Relaxed structures: LuNi2B2C

Films of LuNi2B2C with (100) faces were cut to different thicknesses. Each has the bulk's composition, and bare surfaces. Indices refer to the conventional cell of the ordered crystal (I4/mmm). The in-plane lattice was held at the bulk's, and all atoms relaxed.

The (100) surface of LuNi2B2C (I4/mmm), 3.4 Å film, relaxed in LDA (VASP):
12
Lattice="10.3806 0 0 0 3.4022 0 0 0 14.7011" pbc="T T F"
C 0 1.701 6.337
B 1.459 1.701 6.502
B 8.922 1.701 6.502
Ni 2.525 0 6.569
Ni 7.855 0 6.569
Lu 5.19 1.701 6.889
Lu 0 0 7.812
Ni 2.665 1.701 8.132
Ni 7.716 1.701 8.132
B 3.731 0 8.199
B 6.649 0 8.199
C 5.19 0 8.364

The (100) surface of LuNi2B2C (I4/mmm), 5.1 Å film, relaxed in LDA (VASP):
18
Lattice="10.3806 0 0 0 3.4022 0 0 0 16.4021" pbc="T T F"
C 0 1.701 6.415
Ni 2.524 0 6.547
Ni 7.856 0 6.547
B 1.43 1.701 6.583
Lu 5.19 1.701 6.604
B 8.95 1.701 6.583
Lu 0 0 8.201
B 3.677 0 8.201
C 5.19 0 8.201
B 6.704 0 8.201
Ni 2.615 1.701 8.201
Ni 7.766 1.701 8.201
B 1.43 1.701 9.819
Lu 5.19 1.701 9.798
B 8.95 1.701 9.819
Ni 2.524 0 9.855
Ni 7.856 0 9.855
C 0 1.701 9.987

The (100) surface of LuNi2B2C (I4/mmm), 6.8 Å film, relaxed in LDA (VASP):
24
Lattice="10.3806 0 0 0 3.4022 0 0 0 18.1032" pbc="T T F"
C 0 1.701 6.393
Ni 2.522 0 6.545
Ni 7.858 0 6.545
B 1.44 1.701 6.544
B 8.941 1.701 6.544
Lu 5.19 1.701 6.715
Lu 0 0 8.076
B 3.688 0 8.195
C 5.19 0 8.237
B 6.693 0 8.195
Ni 2.596 1.701 8.195
Ni 7.784 1.701 8.195
Ni 2.594 0 9.908
Ni 7.787 0 9.908
C 0 1.701 9.866
B 1.503 1.701 9.908
B 8.878 1.701 9.908
Lu 5.19 1.701 10.027
Lu 0 0 11.388
B 3.75 0 11.559
B 6.63 0 11.559
Ni 2.668 1.701 11.558
Ni 7.712 1.701 11.558
C 5.19 0 11.711
